Relaxed structures: HfWTi2Si4

Hydrostatic pressure was applied to HfWTi2Si4. The atoms and the lattice relaxed at each pressure.

HfWTi2Si4 (Pmm2), relaxed in r2SCAN (our DFT code):
{"group": "Pmm2", "cell": {"a": 3.066, "b": 8.189, "c": 4.922}, "sites": [["Hf", "1a", 0, 0, 0.9795], ["Si", "2g", 0, 0.253, 0.6161], ["Si", "2h", 0.5, 0.2651, 0.1323], ["Ti", "1c", 0.5, 0, 0.4737], ["Ti", "1d", 0.5, 0.5, 0.4831], ["W", "1b", 0, 0.5, 0.9729]]}

HfWTi2Si4 (Pmm2), relaxed in vdW-DF3-opt2 (Quantum ESPRESSO):
{"group": "Pmm2", "cell": {"a": 3.062, "b": 8.226, "c": 4.926}, "sites": [["Hf", "1a", 0, 0, 0.9793], ["Si", "2g", 0, 0.2529, 0.6164], ["Si", "2h", 0.5, 0.2648, 0.1331], ["Ti", "1c", 0.5, 0, 0.4733], ["Ti", "1d", 0.5, 0.5, 0.4826], ["W", "1b", 0, 0.5, 0.9717]]}

HfWTi2Si4 (Pmm2), at 3 GPa, relaxed in r2SCAN (our DFT code):
{"group": "Pmm2", "cell": {"a": 3.042, "b": 8.166, "c": 4.879}, "sites": [["Hf", "1a", 0, 0, 0.9798], ["Si", "2g", 0, 0.2529, 0.6155], ["Si", "2h", 0.5, 0.2645, 0.1324], ["Ti", "1c", 0.5, 0, 0.474], ["Ti", "1d", 0.5, 0.5, 0.4831], ["W", "1b", 0, 0.5, 0.9733]]}

HfWTi2Si4 (Pmm2), at 3 GPa, relaxed in PBEsol (our DFT code):
{"group": "Pmm2", "cell": {"a": 3.01, "b": 8.172, "c": 4.848}, "sites": [["Hf", "1a", 0, 0, 0.9793], ["Si", "2g", 0, 0.2531, 0.6167], ["Si", "2h", 0.5, 0.2637, 0.1331], ["Ti", "1c", 0.5, 0, 0.4738], ["Ti", "1d", 0.5, 0.5, 0.4815], ["W", "1b", 0, 0.5, 0.972]]}

HfWTi2Si4 (Pmm2), at 3 GPa, relaxed in vdW-DF3-opt2 (Quantum ESPRESSO):
{"group": "Pmm2", "cell": {"a": 3.038, "b": 8.203, "c": 4.884}, "sites": [["Hf", "1a", 0, 0, 0.9795], ["Si", "2g", 0, 0.2529, 0.6159], ["Si", "2h", 0.5, 0.2642, 0.1332], ["Ti", "1c", 0.5, 0, 0.4738], ["Ti", "1d", 0.5, 0.5, 0.4824], ["W", "1b", 0, 0.5, 0.9721]]}

HfWTi2Si4 (Pmm2), at 3 GPa, relaxed in HSE06 (our DFT code):
{"group": "Pmm2", "cell": {"a": 3.055, "b": 8.132, "c": 4.86}, "sites": [["Hf", "1a", 0, 0, 0.9798], ["Si", "2g", 0, 0.2526, 0.6148], ["Si", "2h", 0.5, 0.2649, 0.1317], ["Ti", "1c", 0.5, 0, 0.4738], ["Ti", "1d", 0.5, 0.5, 0.4853], ["W", "1b", 0, 0.5, 0.9741]]}

HfWTi2Si4 (Pmm2), at 6 GPa, relaxed in r2SCAN (our DFT code):
{"group": "Pmm2", "cell": {"a": 3.021, "b": 8.145, "c": 4.839}, "sites": [["Hf", "1a", 0, 0, 0.9801], ["Si", "2g", 0, 0.2528, 0.6149], ["Si", "2h", 0.5, 0.2639, 0.1323], ["Ti", "1c", 0.5, 0, 0.4745], ["Ti", "1d", 0.5, 0.5, 0.4834], ["W", "1b", 0, 0.5, 0.9738]]}

HfWTi2Si4 (Pmm2), at 6 GPa, relaxed in PBEsol (our DFT code):
{"group": "Pmm2", "cell": {"a": 2.988, "b": 8.151, "c": 4.813}, "sites": [["Hf", "1a", 0, 0, 0.9792], ["Si", "2g", 0, 0.253, 0.6163], ["Si", "2h", 0.5, 0.2632, 0.1335], ["Ti", "1c", 0.5, 0, 0.4741], ["Ti", "1d", 0.5, 0.5, 0.4812], ["W", "1b", 0, 0.5, 0.972]]}

HfWTi2Si4 (Pmm2), at 6 GPa, relaxed in vdW-DF3-opt2 (Quantum ESPRESSO):
{"group": "Pmm2", "cell": {"a": 3.015, "b": 8.181, "c": 4.846}, "sites": [["Hf", "1a", 0, 0, 0.9796], ["Si", "2g", 0, 0.2528, 0.6155], ["Si", "2h", 0.5, 0.2637, 0.1334], ["Ti", "1c", 0.5, 0, 0.4741], ["Ti", "1d", 0.5, 0.5, 0.4822], ["W", "1b", 0, 0.5, 0.9723]]}

HfWTi2Si4 (Pmm2), at 6 GPa, relaxed in HSE06 (our DFT code):
{"group": "Pmm2", "cell": {"a": 3.03, "b": 8.115, "c": 4.829}, "sites": [["Hf", "1a", 0, 0, 0.9796], ["Si", "2g", 0, 0.2526, 0.6146], ["Si", "2h", 0.5, 0.2644, 0.1321], ["Ti", "1c", 0.5, 0, 0.4741], ["Ti", "1d", 0.5, 0.5, 0.4847], ["W", "1b", 0, 0.5, 0.9742]]}

HfWTi2Si4 (Pmm2), at 9 GPa, relaxed in r2SCAN (our DFT code):
{"group": "Pmm2", "cell": {"a": 3.002, "b": 8.125, "c": 4.801}, "sites": [["Hf", "1a", 0, 0, 0.9803], ["Si", "2g", 0, 0.2528, 0.6144], ["Si", "2h", 0.5, 0.2634, 0.1322], ["Ti", "1c", 0.5, 0, 0.4749], ["Ti", "1d", 0.5, 0.5, 0.4834], ["W", "1b", 0, 0.5, 0.9742]]}

HfWTi2Si4 (Pmm2), at 9 GPa, relaxed in PBEsol (our DFT code):
{"group": "Pmm2", "cell": {"a": 2.965, "b": 8.132, "c": 4.783}, "sites": [["Hf", "1a", 0, 0, 0.9791], ["Si", "2g", 0, 0.253, 0.6161], ["Si", "2h", 0.5, 0.2626, 0.1339], ["Ti", "1c", 0.5, 0, 0.4742], ["Ti", "1d", 0.5, 0.5, 0.4808], ["W", "1b", 0, 0.5, 0.972]]}

HfWTi2Si4 (Pmm2), at 9 GPa, relaxed in vdW-DF3-opt2 (Quantum ESPRESSO):
{"group": "Pmm2", "cell": {"a": 2.994, "b": 8.158, "c": 4.811}, "sites": [["Hf", "1a", 0, 0, 0.9797], ["Si", "2g", 0, 0.2528, 0.6151], ["Si", "2h", 0.5, 0.2632, 0.1335], ["Ti", "1c", 0.5, 0, 0.4744], ["Ti", "1d", 0.5, 0.5, 0.4821], ["W", "1b", 0, 0.5, 0.9725]]}

HfWTi2Si4 (Pmm2), at 9 GPa, relaxed in HSE06 (our DFT code):
{"group": "Pmm2", "cell": {"a": 3.009, "b": 8.097, "c": 4.797}, "sites": [["Hf", "1a", 0, 0, 0.9798], ["Si", "2g", 0, 0.2525, 0.6143], ["Si", "2h", 0.5, 0.264, 0.1322], ["Ti", "1c", 0.5, 0, 0.4743], ["Ti", "1d", 0.5, 0.5, 0.4845], ["W", "1b", 0, 0.5, 0.9743]]}

HfWTi2Si4 (Pmm2), at 12 GPa, relaxed in r2SCAN (our DFT code):
{"group": "Pmm2", "cell": {"a": 2.982, "b": 8.107, "c": 4.769}, "sites": [["Hf", "1a", 0, 0, 0.9806], ["Si", "2g", 0, 0.2527, 0.614], ["Si", "2h", 0.5, 0.263, 0.1323], ["Ti", "1c", 0.5, 0, 0.4752], ["Ti", "1d", 0.5, 0.5, 0.4832], ["W", "1b", 0, 0.5, 0.9744]]}

HfWTi2Si4 (Pmm2), at 12 GPa, relaxed in PBEsol (our DFT code):
{"group": "Pmm2", "cell": {"a": 2.944, "b": 8.114, "c": 4.755}, "sites": [["Hf", "1a", 0, 0, 0.9789], ["Si", "2g", 0, 0.2529, 0.6159], ["Si", "2h", 0.5, 0.2622, 0.1343], ["Ti", "1c", 0.5, 0, 0.4743], ["Ti", "1d", 0.5, 0.5, 0.4805], ["W", "1b", 0, 0.5, 0.9719]]}

HfWTi2Si4 (Pmm2), at 12 GPa, relaxed in vdW-DF3-opt2 (Quantum ESPRESSO):
{"group": "Pmm2", "cell": {"a": 2.974, "b": 8.138, "c": 4.78}, "sites": [["Hf", "1a", 0, 0, 0.9797], ["Si", "2g", 0, 0.2527, 0.6148], ["Si", "2h", 0.5, 0.2627, 0.1338], ["Ti", "1c", 0.5, 0, 0.4746], ["Ti", "1d", 0.5, 0.5, 0.4819], ["W", "1b", 0, 0.5, 0.9726]]}

HfWTi2Si4 (Pmm2), at 12 GPa, relaxed in HSE06 (our DFT code):
{"group": "Pmm2", "cell": {"a": 2.989, "b": 8.082, "c": 4.766}, "sites": [["Hf", "1a", 0, 0, 0.98], ["Si", "2g", 0, 0.2524, 0.6141], ["Si", "2h", 0.5, 0.2636, 0.1322], ["Ti", "1c", 0.5, 0, 0.4745], ["Ti", "1d", 0.5, 0.5, 0.4843], ["W", "1b", 0, 0.5, 0.9745]]}
